Relaxed structures: Mg4Zn3O7

The Mg and Zn atoms of Mg4Zn3O7 were arranged in different patterns on the sites that they share. All patterns used one cell of 14 atoms with 7 of these sites, and the atoms and the lattice relaxed.

Mg4Zn3O7 (R-3m), R-3m order with 43% unlike pairs, relaxed in PBEsol (VASP):
{"group": "R-3m", "cell": {"a": 3.003, "c": 51.168}, "sites": [["Mg", "6c", 0, 0, 0.2143], ["Mg", "6c", 0, 0, 0.357], ["O", "3a", 0, 0, 0], ["O", "6c", 0, 0, 0.1422], ["O", "6c", 0, 0, 0.2865], ["O", "6c", 0, 0, 0.4292], ["Zn", "3b", 0, 0, 0.5], ["Zn", "6c", 0, 0, 0.0713]]}

Mg4Zn3O7 (R-3m), R-3m order with 29% unlike pairs, relaxed in PBEsol (VASP):
{"group": "R-3m", "cell": {"a": 3.0, "c": 51.275}, "sites": [["Mg", "6c", 0, 0, 0.0718], ["Mg", "6c", 0, 0, 0.2142], ["O", "3a", 0, 0, 0], ["O", "6c", 0, 0, 0.1422], ["O", "6c", 0, 0, 0.2846], ["O", "6c", 0, 0, 0.4288], ["Zn", "3b", 0, 0, 0.5], ["Zn", "6c", 0, 0, 0.3576]]}

Mg4Zn3O7 (R-3m), R-3m order with 14% unlike pairs, relaxed in PBEsol (VASP):
{"group": "R-3m", "cell": {"a": 2.997, "c": 51.385}, "sites": [["Mg", "6c", 0, 0, 0.0708], ["Mg", "6c", 0, 0, 0.3569], ["O", "3a", 0, 0, 0], ["O", "6c", 0, 0, 0.1425], ["O", "6c", 0, 0, 0.2862], ["O", "6c", 0, 0, 0.4272], ["Zn", "3b", 0, 0, 0.5], ["Zn", "6c", 0, 0, 0.215]]}
